Relaxed structures: NbS2

Films of NbS2 with (001) faces were cut to different thicknesses. Each has the bulk's composition, and bare surfaces. The in-plane lattice was held at the bulk's, and all atoms relaxed.

The (001) surface of NbS2 (P42/mnm), 4.9 Å film, relaxed in PBEsol (GPAW):
9
Lattice="5.9978 0 0 0 5.9978 0 0 0 16.2896" pbc="T T F"
S 4.697 1.301 6.467
S 1.301 4.697 6.467
Nb 2.999 2.999 6.72
Nb 0 0 8.145
S 1.735 1.735 8.145
S 4.263 4.263 8.145
Nb 2.999 2.999 9.57
S 4.697 1.301 9.823
S 1.301 4.697 9.823

The (001) surface of NbS2 (P42/mnm), 6.6 Å film, relaxed in PBEsol (GPAW):
12
Lattice="5.9978 0 0 0 5.9978 0 0 0 17.9344" pbc="T T F"
S 4.637 1.361 6.346
S 1.361 4.637 6.346
Nb 2.999 2.999 6.947
Nb 0 0 7.897
S 1.74 1.74 8.333
S 4.258 4.258 8.333
S 4.739 1.259 9.601
S 1.259 4.739 9.601
Nb 2.999 2.999 10.037
Nb 0 0 10.988
S 1.638 1.638 11.588
S 4.36 4.36 11.588

The (001) surface of NbS2 (P42/mnm), 8.2 Å film, relaxed in PBEsol (GPAW):
15
Lattice="5.9978 0 0 0 5.9978 0 0 0 19.5792" pbc="T T F"
S 4.659 1.339 6.354
S 1.339 4.659 6.354
Nb 2.999 2.999 6.855
Nb 0 0 7.86
S 1.718 1.718 8.206
S 4.279 4.279 8.206
S 4.856 1.141 9.79
Nb 2.999 2.999 9.79
S 1.141 4.856 9.79
S 1.718 1.718 11.373
S 4.279 4.279 11.373
Nb 0 0 11.719
Nb 2.999 2.999 12.724
S 4.659 1.339 13.225
S 1.339 4.659 13.225
